Relaxed structures: Hf2Ir3Pt3B2

In Hf2Ir3Pt3B2, every Hf atom was replaced by Ti, Mn, Zr or Ta. Each began in the structure of Hf2Ir3Pt3B2, and the atoms and the lattice relaxed within its symmetry.

Ta2Ir3Pt3B2 (P4mm), held on the lattice of Hf2Ir3Pt3B2, relaxed in PBE:
{"group": "P4mm", "cell": {"a": 3.971, "c": 9.539}, "sites": [["B", "1b", 0.5, 0.5, 0.1903], ["B", "1b", 0.5, 0.5, 0.7006], ["Ir", "1b", 0.5, 0.5, 0.494], ["Ir", "2c", 0, 0.5, 0.7825], ["Pt", "1b", 0.5, 0.5, 0.9807], ["Pt", "2c", 0, 0.5, 0.2905], ["Ta", "1a", 0, 0, 0.5072], ["Ta", "1a", 0, 0, 0.9811]]}
